Relaxed structures: Zr2VW

In Zr2VW, every W atom was replaced by Mn, Ta or Re. Each began in the structure of Zr2VW, and the atoms and the lattice relaxed within its symmetry.

Zr2VW (R-3m), spin-polarized, relaxed in HSEsol:
{"group": "R-3m", "cell": {"a": 4.673, "c": 11.666}, "sites": [["V", "3a", 0, 0, 0], ["W", "3b", 0, 0, 0.5], ["Zr", "6c", 0, 0, 0.2497]]}

Zr2VMn (R-3m), spin-polarized, relaxed in r2SCAN (doubtful):
{"group": "R-3m", "cell": {"a": 4.76, "c": 23.505}, "sites": [["Mn", "6c", 0, 0, 0.249], ["V", "3a", 0, 0, 0], ["V", "3b", 0, 0, 0.5], ["Zr", "6c", 0, 0, 0.124], ["Zr", "6c", 0, 0, 0.3715]]}

Zr2VMn (R-3m), spin-polarized, relaxed in HSEsol (doubtful: the run may have ended in a false, metastable or unconverged electronic or spin state):
{"group": "R-3m", "cell": {"a": 4.576, "c": 22.534}, "sites": [["Mn", "6c", 0, 0, 0.2498], ["V", "3a", 0, 0, 0], ["V", "3b", 0, 0, 0.5], ["Zr", "6c", 0, 0, 0.1248], ["Zr", "6c", 0, 0, 0.375]]}

Zr2VMn (R-3m), spin-polarized, relaxed in HSE06 (doubtful):
{"group": "R-3m", "cell": {"a": 4.821, "c": 23.783}, "sites": [["Mn", "6c", 0, 0, 0.2483], ["V", "3a", 0, 0, 0], ["V", "3b", 0, 0, 0.5], ["Zr", "6c", 0, 0, 0.1235], ["Zr", "6c", 0, 0, 0.3706]]}

Zr2VTa (R-3m), spin-polarized, not the ground state, unstable to distortion according to a learned potential, relaxed in r2SCAN:
{"group": "R-3m", "cell": {"a": 4.827, "c": 23.458}, "sites": [["Ta", "6c", 0, 0, 0.25], ["V", "3a", 0, 0, 0], ["V", "3b", 0, 0, 0.5], ["Zr", "6c", 0, 0, 0.126], ["Zr", "6c", 0, 0, 0.374]]}

Zr2VTa (R-3m), spin-polarized, not the ground state, unstable to distortion according to a learned potential, relaxed in HSE06 (doubtful):
{"group": "R-3m", "cell": {"a": 4.867, "c": 23.971}, "sites": [["Ta", "6c", 0, 0, 0.2474], ["V", "3a", 0, 0, 0], ["V", "3b", 0, 0, 0.5], ["Zr", "6c", 0, 0, 0.1244], ["Zr", "6c", 0, 0, 0.3737]]}

Zr2VRe (R-3m), spin-polarized, relaxed in r2SCAN:
{"group": "R-3m", "cell": {"a": 4.702, "c": 11.568}, "sites": [["Re", "3b", 0, 0, 0.5], ["V", "3a", 0, 0, 0], ["Zr", "6c", 0, 0, 0.2498]]}

Zr2VRe (R-3m), spin-polarized, relaxed in HSEsol:
{"group": "R-3m", "cell": {"a": 4.657, "c": 11.483}, "sites": [["Re", "3b", 0, 0, 0.5], ["V", "3a", 0, 0, 0], ["Zr", "6c", 0, 0, 0.2497]]}

Zr2VRe (R-3m), spin-polarized, relaxed in HSE06:
{"group": "R-3m", "cell": {"a": 4.693, "c": 11.57}, "sites": [["Re", "3b", 0, 0, 0.5], ["V", "3a", 0, 0, 0], ["Zr", "6c", 0, 0, 0.2497]]}

Zr2VMn (R-3m), held on the lattice of Zr2VW, spin-polarized, relaxed in PBEsol:
{"group": "R-3m", "cell": {"a": 4.662, "c": 11.56}, "sites": [["Mn", "3b", 0, 0, 0.5], ["V", "3a", 0, 0, 0], ["Zr", "6c", 0, 0, 0.2498]]}

Zr2VMn (R-3m), held on the lattice of Zr2VW, spin-polarized, relaxed in r2SCAN (doubtful):
{"group": "R-3m", "cell": {"a": 4.723, "c": 23.476}, "sites": [["Mn", "6c", 0, 0, 0.2494], ["V", "3a", 0, 0, 0], ["V", "3b", 0, 0, 0.5], ["Zr", "6c", 0, 0, 0.1243], ["Zr", "6c", 0, 0, 0.3717]]}

Zr2VMn (R-3m), held on the lattice of Zr2VW, spin-polarized, relaxed in HSEsol (doubtful):
{"group": "R-3m", "cell": {"a": 4.675, "c": 23.313}, "sites": [["Mn", "6c", 0, 0, 0.2488], ["V", "3a", 0, 0, 0], ["V", "3b", 0, 0, 0.5], ["Zr", "6c", 0, 0, 0.1243], ["Zr", "6c", 0, 0, 0.3708]]}

Zr2VMn (R-3m), held on the lattice of Zr2VW, spin-polarized, relaxed in HSE06 (doubtful):
{"group": "R-3m", "cell": {"a": 4.721, "c": 23.493}, "sites": [["Mn", "6c", 0, 0, 0.2486], ["V", "3a", 0, 0, 0], ["V", "3b", 0, 0, 0.5], ["Zr", "6c", 0, 0, 0.1241], ["Zr", "6c", 0, 0, 0.3706]]}
